Relaxed structures: MnCo2Sn

In MnCo2Sn, one Sn atom in 8 was replaced by Na or Ta. All runs used one cell of 32 atoms, in which the atoms and the lattice relaxed.

Na substituting for Sn in MnCo2Sn (Fm-3m), 1 in 8, spin-polarized, relaxed in r2SCAN:
{"group": "Fm-3m", "cell": {"a": 11.894}, "sites": [["Co", "32f", 0.1248, 0.1248, 0.1248], ["Co", "32f", 0.126, 0.126, 0.374], ["Mn", "8c", 0.25, 0.25, 0.25], ["Mn", "24e", 0, 0, 0.2516], ["Na", "4b", 0, 0, 0.5], ["Sn", "4a", 0, 0, 0], ["Sn", "24d", 0, 0.25, 0.25]]}

Na substituting for Sn in MnCo2Sn (Fm-3m), 1 in 8, spin-polarized, relaxed in PBEsol:
{"group": "Fm-3m", "cell": {"a": 11.77}, "sites": [["Co", "32f", 0.1248, 0.1248, 0.1248], ["Co", "32f", 0.1258, 0.1258, 0.3742], ["Mn", "8c", 0.25, 0.25, 0.25], ["Mn", "24e", 0, 0, 0.2524], ["Na", "4b", 0, 0, 0.5], ["Sn", "4a", 0, 0, 0], ["Sn", "24d", 0, 0.25, 0.25]]}

Ta substituting for Sn in MnCo2Sn (Fm-3m), 1 in 8, spin-polarized, relaxed in r2SCAN:
{"group": "Fm-3m", "cell": {"a": 11.9}, "sites": [["Co", "32f", 0.1221, 0.1221, 0.3779], ["Co", "32f", 0.125, 0.125, 0.125], ["Mn", "8c", 0.25, 0.25, 0.25], ["Mn", "24e", 0, 0, 0.2496], ["Sn", "4a", 0, 0, 0], ["Sn", "24d", 0, 0.25, 0.25], ["Ta", "4b", 0, 0, 0.5]]}

Ta substituting for Sn in MnCo2Sn (Fm-3m), 1 in 8, spin-polarized, relaxed in PBEsol:
{"group": "Fm-3m", "cell": {"a": 11.8}, "sites": [["Co", "32f", 0.122, 0.122, 0.378], ["Co", "32f", 0.125, 0.125, 0.125], ["Mn", "8c", 0.25, 0.25, 0.25], ["Mn", "24e", 0, 0, 0.2497], ["Sn", "4a", 0, 0, 0], ["Sn", "24d", 0, 0.25, 0.25], ["Ta", "4b", 0, 0, 0.5]]}
